LaBrClI (P-1)

This crystal was derived from LaBr2I (P21/m) by making a 2 + 2 superlattice of Br and Cl (010) planes (on the ordered crystal's own axes).

Method
Structure relaxed by HSE06 in our DFT code. Relaxed separately: r2SCAN (our DFT code) and the machine-learned potential MACE-MPA-0.

Computing times, on virtual CPUs of a shared AMD EPYC server
Method | k-points | One run
HSE06 (our DFT code) | 4×4×3 | 1.7 min on 6 CPUs
r2SCAN (our DFT code) | 4×4×3 | 84 s on 2 CPUs
SCAN+rVV10 (VASP) | 4×4×3 | not given
revTPSS (VASP) | 4×4×3 | not given
DSH (VASP) | 2×2×2 | not given
MACE-MPA-0 | n/a | under 1 s on 1 CPU
One run is the wall time to compute the 16-atom cell from scratch, at fixed geometry with those k-points, plus any analysis of its bands, orbitals and charges, which differs between methods. One run of DSH (VASP) leaves out the run for its permittivity.

Spin-orbit coupling is left out of the properties listed below, though the crystal holds I. The formation energy's elemental references include the Br2 molecule and the I2 molecule.

Structure
The crystal is triclinic (P-1). Its primitive cell in POSCAR format:
LaBrClI
1.0
3.4567 -6.9261 -0.0125
-8.2141 -0.117 0.0098
0.0107 -0.0106 -9.0544
Cl Br I La
4 4 4 4
Direct
0.9176 0.3283 0.6224
0.0824 0.6717 0.3776
0.3964 0.5757 0.625
0.6036 0.4243 0.375
0.897 0.3151 0.1282
0.103 0.6849 0.8718
0.3991 0.5969 0.1255
0.6009 0.4031 0.8745
0.2324 0.0725 0.6183
0.2273 0.0747 0.1306
0.7727 0.9253 0.8694
0.7676 0.9275 0.3817
0.8225 0.6531 0.6192
0.8293 0.6634 0.1308
0.1707 0.3366 0.8692
0.1775 0.3469 0.3808

Properties
Method | Band gap (eV) | Formation energy (eV/atom) | Volume per atom (Å³) | Bulk modulus (GPa)
HSE06 | 3.97 | −2.251 | 32.42 | n/a
r2SCAN | 3.00 | −2.392 | 32.42 | n/a
MACE-MPA-0 | n/a | −2.161 | 33.16 | 23

In HSE06 the gap is direct in this ordered cell.

Stability
At 0 K, PBEsol in our DFT code finds no imaginary vibration at the zone centre.